Relaxed structures: Sn6Sb2TeSe3

In Sn6Sb2TeSe3, one Se atom in 9 (site 2 of 2) was replaced by P, S or Cl. All runs used one cell of 36 atoms, in which the atoms and the lattice relaxed.

Sn6Sb2TeSe3 (P-1), relaxed in HSE06:
{"group": "P-1", "cell": {"a": 4.292, "b": 8.566, "c": 9.675, "alpha": 102.51, "beta": 102.64, "gamma": 90.44}, "sites": [["Sb", "2i", 0.3328, 0.6659, 0.6691], ["Se", "1c", 0, 0.5, 0], ["Se", "2i", 0.3306, 0.1612, 0.6611], ["Sn", "2i", 0.171, 0.082, 0.3439], ["Sn", "2i", 0.1772, 0.5829, 0.3405], ["Sn", "2i", 0.4995, 0.737, 0], ["Te", "1a", 0, 0, 0]]}

P substituting for Se (site 2 of 2) in Sn6Sb2TeSe3 (P-1), 1 in 9, relaxed in r2SCAN (doubtful: the cells may differ in a second way, such as a distortion that only some of them made, so their differences needn't come from the stated change):
36
Lattice="1.8753 4.2878 -8.2747 -9.6112 -2.141 -0.166 -1.8896 8.6227 8.2958" pbc="T T T"
Sn -8.177 4.305 -6.231
Sb -5.285 4.283 -5.574
Sn -2.036 4.187 -4.945
Se 0.685 4.254 -4.262
Sn -5.394 6.468 -3.472
Sn -5.537 2.17 -3.417
Sb -2.581 6.446 -2.802
Sb -2.702 2.117 -2.729
Sn -9.055 -0.052 -2.33
Sn -8.964 4.382 -2.273
Se -6.234 -0.32 -1.504
Se -6.174 8.667 -1.459
Se -6.207 4.649 -1.432
Sn -3.022 -0.127 -0.652
Sn -3.001 4.305 -0.724
Sn -3.039 8.725 -0.668
Te -0.138 -0.016 -0.034
Te -0.095 4.303 -0.045
Te -0.12 8.618 -0.041
Sn -6.39 2.05 0.641
Sn -6.369 6.571 0.657
Sn -6.227 10.752 0.701
Se -3.671 1.882 1.248
Se -3.675 6.722 1.272
P -3.645 10.747 1.263
Sn -10.006 4.294 2.015
Sn -10.116 8.651 2.058
Sb -7.092 4.293 2.586
Sb -7.216 8.683 2.753
Sn -3.941 8.747 3.299
Sn -3.879 4.281 3.418
Se -1.18 8.645 4.027
Se -1.095 4.307 4.084
Sn -7.282 6.425 4.768
Sb -4.441 6.487 5.35
Sn -10.89 4.35 5.975

P substituting for Se (site 2 of 2) in Sn6Sb2TeSe3 (P-1), 1 in 9, relaxed in PBEsol:
36
Lattice="1.9189 4.2544 -8.2291 -9.341 -2.1388 -0.0606 -1.8957 8.4771 8.2181" pbc="T T T"
Sn 1.409 6.353 -6.069
Sb -4.967 4.239 -5.504
Sn -2.014 4.137 -4.888
Se 0.947 4.225 -4.12
Sn -5.396 2.117 -3.411
Sn -5.389 6.378 -3.432
Sb -2.458 6.366 -2.767
Sb -2.478 2.075 -2.691
Sn -8.825 -0.034 -2.214
Sn 0.514 6.36 -2.174
Se -5.884 -0.075 -1.371
Se -5.889 4.263 -1.379
Se -5.856 8.526 -1.386
Sn -3.039 4.252 -0.695
Sn -3.025 8.586 -0.681
Sn -2.997 -0.116 -0.605
Te -9.312 6.354 -0.085
Te -9.295 10.578 -0.068
Te 0.002 4.241 -0.004
Sn -6.287 2.088 0.636
Sn -6.274 6.378 0.633
Sn -6.1 10.605 0.684
Se -3.44 2.033 1.323
Se -3.434 6.45 1.33
P -3.424 10.59 1.328
Sn -0.495 6.367 2.149
Sn -0.622 10.608 2.113
Sb -6.855 4.225 2.684
Sb -6.928 8.495 2.688
Sn -3.969 8.596 3.26
Sn -3.918 4.212 3.359
Se -10.282 2.09 4.038
Se -0.958 8.501 4.075
Sn -7.299 6.359 4.773
Sb -4.349 6.391 5.375
Sn -1.398 6.37 6.039

P substituting for Se (site 2 of 2) in Sn6Sb2TeSe3 (P-1), 1 in 9, relaxed in HSE06 (doubtful: the cells may differ in a second way, such as a distortion that only some of them made, so their differences needn't come from the stated change):
36
Lattice="1.8601 4.2747 -8.2307 -9.5924 -2.1133 -0.1674 -1.9106 8.6303 8.2611" pbc="T T T"
Sn -8.196 4.315 -6.203
Sb -5.312 4.276 -5.532
Sn -2.042 4.179 -4.924
Se 0.662 4.257 -4.24
Sn -5.382 6.464 -3.481
Sn -5.576 2.178 -3.36
Sb -2.592 6.444 -2.786
Sb -2.737 2.111 -2.689
Sn -9.044 -0.036 -2.32
Sn -8.938 4.414 -2.25
Se -6.232 -0.348 -1.494
Se -6.208 4.724 -1.406
Se -6.186 8.699 -1.429
Sn -3.003 -0.14 -0.655
Sn -3.011 4.316 -0.7
Sn -3.05 8.732 -0.665
Te -0.139 -0.006 -0.031
Te -0.102 4.316 -0.047
Te -0.145 8.628 -0.039
Sn -6.391 2.021 0.625
Sn -6.371 6.623 0.669
Sn -6.242 10.743 0.691
Se -3.675 1.828 1.249
Se -3.682 6.784 1.263
P -3.668 10.754 1.251
Sn -10.012 4.315 2.002
Sn -0.546 10.792 2.224
Sb -7.1 4.308 2.561
Sb -7.256 8.718 2.769
Sn -3.954 8.773 3.292
Sn -3.854 4.282 3.39
Se -1.213 8.664 4.013
Se -1.096 4.331 4.079
Sn -7.278 6.431 4.728
Sb -4.448 6.509 5.298
Sn -10.868 4.379 5.948

S substituting for Se (site 2 of 2) in Sn6Sb2TeSe3 (P-1), 1 in 9, relaxed in r2SCAN (doubtful: the cells may differ in a second way, such as a distortion that only some of them made, so their differences needn't come from the stated change):
36
Lattice="2.0155 4.3537 -8.2936 -9.6359 -2.2891 -0.0721 -1.8599 8.7022 8.3262" pbc="T T T"
Te 1.865 4.332 -8.256
Sn -7.965 4.277 -6.197
Sb -5.056 4.269 -5.63
Sn -1.833 4.344 -4.809
Se 0.914 4.298 -4.095
Sn -5.404 2.222 -3.519
Sn -5.242 6.426 -3.548
Sb -2.577 2.107 -2.8
Sb -2.439 6.447 -2.815
Sn -8.992 -0.134 -2.247
Sn -8.904 4.367 -2.182
Se -6.216 -0.464 -1.537
Se -6.055 8.578 -1.41
Se -6.115 4.559 -1.342
Sn -3.042 0.053 -0.709
Sn -2.915 4.313 -0.722
Sn -2.975 8.672 -0.668
Te -0.019 4.286 -0.014
Te -0.049 8.681 0.05
Sn -6.21 10.68 0.62
Sn -6.279 2.224 0.703
Sn -6.316 6.529 0.671
Se -3.615 6.465 1.345
S -3.668 10.369 1.261
Se -3.622 2.417 1.457
Sn -10.014 4.27 2.11
Sn -10.018 8.669 2.193
Sb -7.121 4.262 2.702
Sb -7.135 8.669 2.851
Sn -3.927 8.661 3.357
Sn -3.893 4.374 3.5
Se -1.103 8.595 4.105
Se -1.122 4.359 4.164
Sn -7.249 6.484 4.84
Sb -4.47 6.522 5.666
Sn -10.934 4.269 6.033

S substituting for Se (site 2 of 2) in Sn6Sb2TeSe3 (P-1), 1 in 9, relaxed in PBEsol:
36
Lattice="1.9293 4.2602 -8.2513 -9.3242 -2.1639 -0.0562 -1.8847 8.5281 8.265" pbc="T T T"
Te -7.396 2.095 -8.293
Sn 1.433 6.394 -6.081
Sb -4.925 4.23 -5.534
Sn -1.977 4.241 -4.825
Se -8.342 2.091 -4.166
Sn -5.368 2.108 -3.447
Sn -5.334 6.372 -3.445
Sb -2.427 6.372 -2.773
Sb -2.455 2.095 -2.739
Sn -8.784 -0.042 -2.214
Sn -8.777 4.236 -2.217
Se -5.89 -0.052 -1.412
Se -5.871 4.249 -1.385
Se -5.863 8.503 -1.385
Sn -3.016 4.257 -0.697
Sn -3.01 8.573 -0.676
Sn -3.012 -0.046 -0.648
Te 0.015 4.256 0.002
Te 0.017 8.524 0.01
Sn -6.252 2.108 0.654
Sn -6.246 6.38 0.653
Sn -6.132 10.629 0.674
Se -3.427 6.412 1.346
S -3.466 10.528 1.287
Se -3.427 2.15 1.368
Sn -0.486 6.402 2.171
Sn -0.531 10.666 2.167
Sb -6.853 4.238 2.712
Sb -6.893 8.507 2.718
Sn -3.91 8.572 3.341
Sn -3.898 4.261 3.416
Se -0.971 4.273 4.127
Se -0.954 8.514 4.133
Sn -7.272 6.38 4.807
Sb -4.359 6.419 5.477
Sn -10.706 4.242 6.034

S substituting for Se (site 2 of 2) in Sn6Sb2TeSe3 (P-1), 1 in 9, relaxed in HSE06 (doubtful: the cells may differ in a second way, such as a distortion that only some of them made, so their differences needn't come from the stated change):
36
Lattice="2.0533 4.3563 -8.2858 -9.633 -2.2832 -0.0236 -1.8962 8.6596 8.2929" pbc="T T T"
Te 1.899 4.343 -8.227
Sn -7.941 4.269 -6.16
Sb -5.04 4.239 -5.6
Sn -1.811 4.33 -4.797
Se 0.922 4.291 -4.075
Sn -5.219 6.396 -3.563
Sn -5.41 2.238 -3.474
Sb -2.587 2.095 -2.767
Sb -2.439 6.424 -2.8
Sn -8.997 -0.148 -2.221
Sn -8.885 4.36 -2.143
Se -6.197 -0.502 -1.543
Se -6.032 8.517 -1.387
Se -6.12 4.542 -1.275
Sn -3.049 0.071 -0.666
Sn -2.892 4.302 -0.729
Sn -2.954 8.652 -0.684
Te -0.024 4.276 -0.007
Te -0.046 8.657 0.047
Sn -6.196 10.624 0.576
Sn -6.268 2.211 0.716
Sn -6.311 6.526 0.678
S -3.66 10.331 1.242
Se -3.615 6.449 1.368
Se -3.634 2.417 1.51
Sn -10.038 4.246 2.12
Sn -10.035 8.638 2.206
Sb -7.151 4.237 2.734
Sb -7.155 8.662 2.862
Sn -3.925 8.624 3.317
Sn -3.913 4.37 3.507
Se -1.125 8.566 4.095
Se -1.151 4.357 4.173
Sn -7.208 6.49 4.788
Sb -4.479 6.513 5.691
Sn -10.93 4.243 6.044

Cl substituting for Se (site 2 of 2) in Sn6Sb2TeSe3 (P-1), 1 in 9, relaxed in r2SCAN (doubtful: the cells may differ in a second way, such as a distortion that only some of them made, so their differences needn't come from the stated change):
36
Lattice="1.8517 4.3987 -8.682 -9.3714 -2.1882 -0.1353 -1.8205 8.5982 8.5857" pbc="T T T"
Te -7.557 2.19 -8.621
Sb -5.015 4.379 -5.859
Sn -2.089 4.526 -5.282
Se -8.236 2.175 -4.179
Se -8.3 6.488 -4.233
Sn -5.392 2.273 -3.886
Sn -5.448 6.561 -3.914
Sb -2.412 2.162 -2.998
Sb -2.473 6.513 -2.923
Sn -8.84 4.365 -2.478
Sn -8.79 0.038 -2.438
Se -5.89 4.254 -1.457
Se -5.994 8.589 -1.484
Se -5.893 -0.042 -1.374
Sn -3.076 0.083 -1.067
Sn -3.077 4.385 -0.992
Sn -3.064 8.628 -0.971
Te -0.035 4.322 0.13
Te -0.104 8.657 0.11
Sn -6.372 10.823 0.426
Sn -6.295 2.158 0.475
Sn -6.316 6.471 0.458
Se -3.565 6.21 1.196
Cl -3.517 10.991 1.347
Se -3.504 2.127 1.395
Sn -0.538 6.506 2.148
Sn -9.769 8.658 2.051
Sn -0.492 2.204 2.184
Sb -6.949 4.284 2.782
Sb -6.815 8.614 2.79
Sn -3.995 4.27 3.198
Sn -3.9 8.492 3.588
Se -10.067 6.401 4.477
Sn -7.235 6.472 4.727
Sb -4.328 6.405 5.729
Sn -10.616 4.249 6.212

Cl substituting for Se (site 2 of 2) in Sn6Sb2TeSe3 (P-1), 1 in 9, relaxed in PBEsol:
36
Lattice="1.897 4.3107 -8.3077 -9.3124 -2.1731 -0.0825 -1.8615 8.5743 8.2915" pbc="T T T"
Te 1.886 4.318 -8.292
Sn -7.894 4.305 -6.212
Sb -4.914 4.293 -5.624
Sn -1.981 4.393 -4.9
Se -8.295 2.162 -4.198
Se 0.949 8.601 -4.139
Sn -5.391 2.166 -3.527
Sn -5.395 6.432 -3.524
Sb -2.422 2.168 -2.854
Sb -2.443 6.434 -2.794
Sn -8.782 -0.009 -2.272
Sn -8.772 4.282 -2.252
Se -5.86 4.266 -1.456
Se -5.897 8.542 -1.478
Se -5.87 0.037 -1.449
Sn -3.062 0.107 -0.841
Sn -3.038 4.286 -0.725
Sn -3.039 8.488 -0.725
Te -9.293 2.122 -0.087
Te -0.008 8.593 0.021
Sn -6.253 2.137 0.621
Sn -6.259 6.403 0.627
Sn -6.352 10.712 0.577
Se -3.421 6.357 1.313
Cl -3.441 10.729 1.305
Se -3.407 2.192 1.365
Sn -9.714 8.558 2.122
Sn -0.494 6.431 2.18
Sb -6.848 4.277 2.705
Sb -6.794 8.561 2.694
Sn -3.909 4.271 3.397
Sn -3.86 8.46 3.516
Se -10.212 6.383 4.101
Sn -7.275 6.408 4.793
Sb -4.357 6.396 5.565
Sn -10.665 4.23 6.051
